Relaxed structures: LaPdZnGe2

Films of LaPdZnGe2 with (100) faces were cut to different thicknesses. Each has the bulk's composition, and bare surfaces. The in-plane lattice was held at the bulk's, and all atoms relaxed.

LaPdZnGe2 (I-4m2), relaxed in r2SCAN+SOC:
{"group": "I-4m2", "cell": {"a": 4.266, "c": 10.627}, "sites": [["Ge", "4e", 0, 0, 0.3813], ["La", "2a", 0, 0, 0], ["Pd", "2d", 0, 0.5, 0.75], ["Zn", "2c", 0, 0.5, 0.25]]}

The (100) surface of LaPdZnGe2 (I-4m2), 4.2 Å film, relaxed in r2SCAN:
10
Lattice="4.2658 0 0 0 10.628 0 0 0 15.1104" pbc="T T F"
Ge 2.133 9.251 6.335
Ge 2.133 1.368 6.449
Zn 0 2.669 6.489
Pd 0 8.034 6.564
La 2.133 5.247 6.833
La 0 10.561 8.277
Pd 2.133 2.72 8.547
Zn 2.133 7.983 8.622
Ge 0 6.682 8.662
Ge 0 3.937 8.776

The (100) surface of LaPdZnGe2 (I-4m2), 4.2 Å film, relaxed in PBEsol:
10
Lattice="4.2175 0 0 0 10.5692 0 0 0 15.1104" pbc="T T F"
Ge 2.109 1.294 6.268
Zn 0 2.679 6.419
Ge 2.109 9.174 6.411
Pd 0 7.949 6.764
La 2.109 5.326 6.854
La 0 0.041 8.256
Pd 2.109 2.664 8.346
Ge 0 3.89 8.7
Zn 2.109 7.964 8.691
Ge 0 6.579 8.843

The (100) surface of LaPdZnGe2 (I-4m2), 4.2 Å film, relaxed in r2SCAN+SOC:
10
Lattice="4.2653 0 0 0 10.6275 0 0 0 15.1104" pbc="T T F"
Ge 2.133 9.25 6.333
Ge 2.133 1.368 6.447
Zn 0 2.67 6.489
Pd 0 8.033 6.564
La 2.133 5.248 6.834
La 0 10.562 8.276
Pd 2.133 2.719 8.547
Zn 2.133 7.984 8.621
Ge 0 6.682 8.663
Ge 0 3.936 8.777

The (100) surface of LaPdZnGe2 (I-4m2), 6.3 Å film, relaxed in r2SCAN (doubtful: the cell's symmetry or starting geometry may have kept it from a lower structure):
15
Lattice="4.2658 0 0 0 10.628 0 0 0 17.2208" pbc="T T F"
Zn 0 2.621 6.261
Ge 2.133 9.353 6.253
Ge 2.133 1.295 6.442
La 2.133 5.215 6.56
Pd 0 8.129 6.768
La 0 0.097 8.61
Pd 2.133 2.667 8.61
Ge 0 3.874 8.61
Ge 0 6.458 8.61
Zn 2.133 8.077 8.61
Pd 0 8.129 10.453
La 2.133 5.215 10.661
Ge 2.133 1.295 10.778
Zn 0 2.621 10.96
Ge 2.133 9.353 10.968

The (100) surface of LaPdZnGe2 (I-4m2), 6.3 Å film, relaxed in PBEsol (doubtful: the cell's symmetry or starting geometry may have kept it from a lower structure):
15
Lattice="4.2175 0 0 0 10.5692 0 0 0 17.2208" pbc="T T F"
Zn 0 2.616 6.32
Ge 2.109 9.288 6.253
Ge 2.109 1.279 6.455
La 2.109 5.226 6.591
Pd 0 8.063 6.767
La 0 0.075 8.61
Pd 2.109 2.635 8.61
Ge 0 3.869 8.61
Ge 0 6.425 8.61
Zn 2.109 8.036 8.61
Pd 0 8.063 10.454
La 2.109 5.226 10.63
Ge 2.109 1.279 10.766
Zn 0 2.616 10.9
Ge 2.109 9.288 10.968

The (100) surface of LaPdZnGe2 (I-4m2), 6.3 Å film, relaxed in r2SCAN+SOC (doubtful: the cell's symmetry or starting geometry may have kept it from a lower structure):
15
Lattice="4.2653 0 0 0 10.6275 0 0 0 17.2208" pbc="T T F"
Zn 0 2.622 6.259
Ge 2.133 9.352 6.253
Ge 2.133 1.295 6.442
La 2.133 5.214 6.56
Pd 0 8.129 6.769
La 0 0.097 8.61
Pd 2.133 2.666 8.61
Ge 0 3.873 8.61
Ge 0 6.457 8.61
Zn 2.133 8.076 8.61
Pd 0 8.129 10.452
La 2.133 5.214 10.661
Ge 2.133 1.295 10.779
Zn 0 2.622 10.961
Ge 2.133 9.352 10.968

The (100) surface of LaPdZnGe2 (I-4m2), 8.4 Å film, relaxed in r2SCAN:
20
Lattice="4.2658 0 0 0 10.628 0 0 0 19.3312" pbc="T T F"
Zn 0 2.598 6.226
Ge 2.133 9.552 6.256
Ge 2.133 1.44 6.573
La 2.133 4.905 6.56
Pd 0 8.285 6.711
Ge 0 6.425 8.382
Zn 2.133 8.003 8.387
La 0 0.114 8.6
Ge 0 3.882 8.585
Pd 2.133 2.621 8.919
Pd 0 7.935 10.412
La 2.133 5.428 10.732
Ge 2.133 9.196 10.746
Ge 2.133 1.111 10.949
Zn 0 2.689 10.944
Pd 2.133 2.971 12.62
Ge 0 6.754 12.758
La 0 10.219 12.771
Ge 0 4.238 13.075
Zn 2.133 7.912 13.105

The (100) surface of LaPdZnGe2 (I-4m2), 8.4 Å film, relaxed in PBEsol:
20
Lattice="4.2175 0 0 0 10.5692 0 0 0 19.3312" pbc="T T F"
Zn 0 2.604 6.264
Ge 2.109 9.48 6.275
Ge 2.109 1.438 6.609
La 2.109 4.922 6.597
Pd 0 8.216 6.74
Ge 0 6.382 8.409
Zn 2.109 7.957 8.421
La 0 0.103 8.613
Ge 0 3.858 8.579
Pd 2.109 2.602 8.925
Pd 0 7.887 10.407
La 2.109 5.387 10.718
Ge 2.109 9.142 10.752
Ge 2.109 1.097 10.922
Zn 0 2.672 10.911
Pd 2.109 2.932 12.591
Ge 0 6.722 12.722
La 0 10.207 12.734
Ge 0 4.196 13.056
Zn 2.109 7.888 13.067

The (100) surface of LaPdZnGe2 (I-4m2), 8.4 Å film, relaxed in r2SCAN+SOC:
20
Lattice="4.2653 0 0 0 10.6275 0 0 0 19.3312" pbc="T T F"
Zn 0 2.597 6.222
Ge 2.133 9.551 6.257
Ge 2.133 1.441 6.575
La 2.133 4.905 6.561
Pd 0 8.285 6.712
Ge 0 6.424 8.382
Zn 2.133 8.002 8.389
La 0 0.115 8.599
Ge 0 3.881 8.582
Pd 2.133 2.621 8.921
Pd 0 7.935 10.41
La 2.133 5.429 10.732
Ge 2.133 9.195 10.749
Ge 2.133 1.111 10.949
Zn 0 2.688 10.942
Pd 2.133 2.972 12.62
Ge 0 6.755 12.757
La 0 10.219 12.77
Ge 0 4.238 13.074
Zn 2.133 7.911 13.109
